Relaxed structures: Cu2Ga2S3Te

In Cu2Ga2S3Te, one Ga atom in 8 was replaced by Zn, Hg or Pb. All runs used one cell of 32 atoms, in which the atoms and the lattice relaxed.

Zn substituting for Ga in Cu2Ga2S3Te (C2), 1 in 8, relaxed in r2SCAN:
32
Lattice="2.444 5.4738 -4.9333 2.4392 -5.4544 -4.914 -12.1877 -0.0053 -0.0451" pbc="T T T"
Cu 2.876 0.026 -9.176
S -4.865 -1.215 -8.622
Zn -0.563 0.279 -7.855
S 3.652 -1.2 -7.392
S -2.473 1.556 -7.434
Ga 1.79 -2.486 -6.857
Ga -4.265 0.263 -6.897
Ga 1.823 2.962 -6.93
S -6.068 -3.945 -6.201
S 0.017 -1.228 -6.153
S -6.105 1.512 -6.206
Cu -7.757 0.008 -5.655
Cu -1.615 -2.733 -5.611
Cu -1.679 2.731 -5.648
Te -9.724 -4.062 -4.969
Te -3.65 -1.32 -4.956
Te 2.42 1.431 -4.938
Te -3.644 4.176 -4.916
Cu -5.683 -2.713 -4.27
Cu -5.644 2.746 -4.296
Cu 0.431 -0.009 -4.241
S -1.202 -3.933 -3.696
S -7.336 -1.206 -3.728
S -1.227 1.513 -3.696
Ga -9.126 -2.508 -3.01
Ga -3.035 0.224 -2.992
Ga -9.12 2.954 -3.02
S -10.953 -1.198 -2.486
S -4.874 1.528 -2.491
Ga -6.697 0.193 -1.963
S -2.435 -1.227 -1.259
Cu -10.143 -0.005 -0.7

Zn substituting for Ga in Cu2Ga2S3Te (C2), 1 in 8, relaxed in PBEsol:
32
Lattice="2.4254 5.4342 -4.8857 2.4193 -5.4123 -4.8644 -12.1353 -0.0067 -0.0663" pbc="T T T"
Cu 2.842 0.022 -9.089
S -4.844 -1.207 -8.578
Zn -0.574 0.284 -7.78
S -2.465 1.566 -7.373
S 3.623 -1.164 -7.322
Ga 1.8 2.942 -6.868
Ga 1.768 -2.459 -6.795
Ga -4.255 0.264 -6.845
S -6.066 -3.917 -6.13
S -0.013 -1.211 -6.08
S -6.099 1.498 -6.138
Cu -1.616 -2.717 -5.569
Cu -7.729 0.006 -5.621
Cu -1.672 2.71 -5.598
Te -9.695 -4.05 -4.944
Te -3.642 -1.332 -4.918
Te 2.4 1.402 -4.889
Te -3.633 4.132 -4.869
Cu -5.629 2.72 -4.266
Cu -5.671 -2.694 -4.238
Cu 0.415 -0.01 -4.195
S -1.202 -3.914 -3.688
S -7.298 -1.198 -3.731
S -1.216 1.502 -3.692
Ga -9.092 -2.487 -2.997
Ga -3.027 0.225 -2.969
Ga -9.084 2.936 -3.008
S -10.913 -1.167 -2.483
S -4.858 1.541 -2.479
Ga -6.671 0.193 -1.957
S -2.442 -1.223 -1.226
Cu -10.096 -0.009 -0.715

Hg substituting for Ga in Cu2Ga2S3Te (C2), 1 in 8, relaxed in r2SCAN:
32
Lattice="2.4548 5.5094 -4.9525 2.4557 -5.4736 -4.9123 -12.2962 0.001 -0.0654" pbc="T T T"
Cu 2.952 0.031 -9.215
S -4.923 -1.214 -8.627
Hg -0.599 0.334 -7.845
S 3.665 -1.219 -7.419
S -2.688 1.693 -7.443
Ga 1.831 -2.535 -6.851
Ga -4.381 0.279 -6.892
Ga 1.864 3.026 -6.949
S -6.115 -3.936 -6.232
S -6.233 1.519 -6.228
S 0.077 -1.322 -6.04
Cu -7.895 0.018 -5.706
Cu -1.704 2.762 -5.671
Cu -1.631 -2.758 -5.644
Te -9.752 -4.094 -4.985
Te -3.677 -1.321 -4.984
Te 2.406 1.456 -4.963
Te -3.742 4.149 -5.026
Cu -5.78 -2.654 -4.322
Cu -5.736 2.748 -4.321
Cu 0.452 -0.002 -4.191
S -7.449 -1.172 -3.777
S -1.059 -3.877 -3.747
S -1.247 1.517 -3.713
Ga -9.212 2.972 -3.061
Ga -9.213 -2.512 -3.026
Ga -3.063 0.223 -3.013
S -11.011 -1.178 -2.468
S -4.917 1.527 -2.519
Ga -6.771 0.212 -2.014
S -2.452 -1.233 -1.279
Cu -10.171 -0.001 -0.687

Hg substituting for Ga in Cu2Ga2S3Te (C2), 1 in 8, relaxed in PBEsol:
32
Lattice="2.4361 5.4686 -4.905 2.4345 -5.4289 -4.8618 -12.2369 -0.0018 -0.0851" pbc="T T T"
Cu 2.919 0.026 -9.133
S -4.895 -1.205 -8.582
Hg -0.612 0.342 -7.774
S 3.635 -1.179 -7.351
S -2.674 1.705 -7.376
Ga 1.84 3.003 -6.887
Ga 1.806 -2.501 -6.789
Ga -4.365 0.279 -6.836
S -6.109 -3.906 -6.155
S -6.222 1.504 -6.159
S 0.043 -1.296 -5.972
Cu -7.861 0.016 -5.671
Cu -1.632 -2.74 -5.603
Cu -1.682 2.736 -5.614
Te -9.719 -4.077 -4.958
Te -3.724 4.098 -4.981
Te -3.665 -1.334 -4.943
Te 2.382 1.424 -4.914
Cu -5.764 -2.63 -4.288
Cu -5.717 2.718 -4.29
Cu 0.434 -0.004 -4.142
S -7.408 -1.162 -3.778
S -1.062 -3.862 -3.737
S -1.233 1.504 -3.706
Ga -9.173 -2.49 -3.009
Ga -3.053 0.224 -2.988
Ga -9.169 2.95 -3.048
S -10.967 -1.148 -2.459
S -4.898 1.54 -2.507
Ga -6.74 0.212 -2.005
S -2.457 -1.229 -1.246
Cu -10.119 -0.004 -0.698

Pb substituting for Ga in Cu2Ga2S3Te (C2), 1 in 8, spin-polarized, relaxed in r2SCAN:
32
Lattice="2.469 5.5569 -4.9727 2.513 -5.4874 -4.8734 -12.417 0.049 -0.0374" pbc="T T T"
Cu 3.04 0.018 -9.208
S -4.96 -1.173 -8.577
Pb -0.578 0.631 -7.476
S 3.745 -1.248 -7.402
S -3.001 1.921 -7.42
Ga 1.947 3.097 -6.991
Ga -4.511 0.362 -6.853
Ga 1.961 -2.629 -6.843
S -6.145 -3.906 -6.21
S -6.347 1.607 -6.163
S 0.183 -1.501 -5.985
Cu -1.632 -2.806 -5.659
Cu -7.998 0.086 -5.656
Cu -1.766 2.848 -5.64
Te -3.686 -1.295 -5.016
Te 2.396 1.473 -5.014
Te -9.77 -4.113 -4.916
Te -3.741 4.348 -4.887
Cu -5.868 -2.53 -4.372
Cu -5.753 2.866 -4.303
Cu 0.466 -0.037 -4.215
S -0.923 -3.867 -3.795
S -7.548 -1.094 -3.725
S -1.248 1.489 -3.746
Ga -9.301 3.012 -3.076
Ga -9.276 -2.486 -2.974
Ga -3.086 0.222 -3.02
S -4.966 1.522 -2.566
S -11.07 -1.124 -2.447
Ga -6.824 0.255 -1.958
S -2.455 -1.263 -1.31
Cu -10.22 0.024 -0.65

Pb substituting for Ga in Cu2Ga2S3Te (C2), 1 in 8, spin-polarized, relaxed in PBEsol:
32
Lattice="2.4524 5.5179 -4.9283 2.4887 -5.4331 -4.8159 -12.3599 0.04 -0.0599" pbc="T T T"
Cu 3.005 0.012 -9.123
S -4.931 -1.156 -8.529
Pb -0.574 0.668 -7.36
S -3.003 1.952 -7.352
S 3.716 -1.197 -7.328
Ga 1.924 3.084 -6.939
Ga 1.941 -2.589 -6.776
Ga -4.491 0.368 -6.795
S -6.141 -3.874 -6.132
S -6.338 1.596 -6.095
S 0.146 -1.489 -5.906
Cu -1.653 -2.79 -5.62
Cu -7.971 0.094 -5.619
Cu -1.754 2.813 -5.593
Te -3.675 -1.307 -4.978
Te 2.359 1.449 -4.97
Te -9.744 -4.101 -4.887
Te -3.709 4.307 -4.823
Cu -5.849 -2.498 -4.347
Cu -5.725 2.85 -4.282
Cu 0.444 -0.043 -4.166
S -0.926 -3.844 -3.785
S -7.513 -1.08 -3.728
S -1.238 1.477 -3.741
Ga -9.255 2.985 -3.07
Ga -9.235 -2.468 -2.961
Ga -3.08 0.223 -2.993
S -4.956 1.527 -2.569
S -11.025 -1.094 -2.442
Ga -6.79 0.241 -1.942
S -2.468 -1.261 -1.276
Cu -10.169 0.015 -0.665
